Ag2CuSnTe4 (Aem2)

This crystal was derived from Ag2CuSnTe4 (I-42m) by rearranging the Cu and Ag atoms into a pattern of space group Aem2.

The geometry is from r2SCAN (VASP, 500 eV cutoff) under symmetry constraints. Values from PBEsol (VASP) and the machine-learned potential PET-OMat-S follow a separate relaxation.

Computing times, on virtual CPUs of a shared Intel Xeon server
Method | k-points | One run
r2SCAN (VASP) | 5×5×4 | not given
r2SCAN (GPAW) | 5×5×4 | 33 min on 8 CPUs
PBEsol (VASP) | 5×5×4 | not given
TASK (VASP) | 5×5×4 | not given
PET-OMat-S | n/a | under 1 s on 1 CPU
One run is the wall time to compute the 16-atom cell from scratch, at fixed geometry with those k-points, plus any analysis of its bands, orbitals and charges, which differs between methods.

The density of states is a broadened average over interpolated bands, and can be 20% or more from the value at the Fermi level itself.

The crystal is orthorhombic (Aem2). Its primitive cell in extended XYZ format, in Å:
16
Lattice="-3.126 3.126 6.26 3.126 -3.126 6.26 6.3082 6.3082 0" pbc="T T T"
Ag 0.074 0.074 12.512
Ag 3.08 3.08 6.252
Ag 6.294 3.168 9.357
Ag 3.168 6.294 9.357
Cu 3.14 0.014 3.139
Cu 0.014 3.14 3.139
Sn 0.053 0.053 6.258
Sn 3.102 3.102 12.518
Te -1.492 1.674 7.938
Te 4.606 1.52 7.938
Te 1.59 1.59 4.462
Te 4.754 4.754 10.998
Te 1.674 -1.492 7.938
Te 1.52 4.606 7.938
Te 1.564 1.564 10.722
Te 4.709 4.709 4.738

Formation energy (eV/atom): r2SCAN gives −0.154, PBEsol gives −0.073, PET-OMat-S gives −0.139
Volume per atom (Å³): r2SCAN gives 30.86, PBEsol gives 29.89, PET-OMat-S gives 31.66
Bulk modulus (GPa): PET-OMat-S gives 41
Density of states within 0.4 eV of E_F (states/eV per atom): r2SCAN gives 0.47, PBEsol gives 0.44

It has no band gap in r2SCAN.

At 0 K, PET-OMat-S finds no imaginary vibration at the zone centre. In r2SCAN another ordering, of space group C2, lies 3 meV/atom lower.